Relaxed structures: Al4Hf3C6

One point defect at a time was put into Al4Hf3C6: Hf vacancy (site 1 of 2); Hf vacancy (site 2 of 2). The perfect cell has 52 atoms. Its lattice was held, and the atoms relaxed.

A neutral Hf vacancy (site 1 of 2) in Al4Hf3C6 (R-3m), 52-atom cell, relaxed in PBEsol:
{"group": "R3m", "cell": {"a": 6.603, "c": 48.653}, "sites": [["Al", "3a", 0, 0, 0.2683], ["Al", "3a", 0, 0, 0.3521], ["Al", "3a", 0, 0, 0.6451], ["Al", "3a", 0, 0, 0.7325], ["Al", "9b", 0.0006, 0.5003, 0.7325], ["Al", "9b", 0.0011, 0.5005, 0.6471], ["Al", "9b", 0.0019, 0.5009, 0.3516], ["Al", "9b", 0.1763, 0.3526, 0.5991], ["C", "3a", 0, 0, 0.1944], ["C", "3a", 0, 0, 0.3083], ["C", "3a", 0, 0, 0.4178], ["C", "3a", 0, 0, 0.582], ["C", "3a", 0, 0, 0.6925], ["C", "3a", 0, 0, 0.8066], ["C", "9b", 0.0006, 0.5003, 0.8062], ["C", "9b", 0.0013, 0.5007, 0.6924], ["C", "9b", 0.0132, 0.5066, 0.193], ["C", "9b", 0.1667, 0.3335, 0.7514], ["C", "9b", 0.1671, 0.3342, 0.64], ["C", "9b", 0.1727, 0.3454, 0.9162], ["Hf", "3a", 0, 0, 0.1134], ["Hf", "3a", 0, 0, 0.5001], ["Hf", "9b", 0.0012, 0.5006, 0.8888], ["Hf", "9b", 0.0049, 0.5025, 0.5017], ["Hf", "9b", 0.1671, 0.3342, 0.4462]]}

A neutral Hf vacancy (site 2 of 2) in Al4Hf3C6 (R-3m), 52-atom cell, relaxed in PBEsol:
{"group": "R-3m", "cell": {"a": 6.603, "c": 48.653}, "sites": [["Al", "6c", 0, 0, 0.1478], ["Al", "6c", 0, 0, 0.2329], ["Al", "18h", 0.0003, 0.5002, 0.1474], ["Al", "18h", 0.0027, 0.5013, 0.7674], ["C", "6c", 0, 0, 0.0818], ["C", "6c", 0, 0, 0.1928], ["C", "6c", 0, 0, 0.3066], ["C", "18h", 0.0005, 0.5002, 0.9175], ["C", "18h", 0.0005, 0.5003, 0.8075], ["C", "18h", 0.0131, 0.5065, 0.305], ["Hf", "6c", 0, 0, 0.3883], ["Hf", "9e", 0, 0.5, 0], ["Hf", "18h", 0.0054, 0.5027, 0.6137]]}
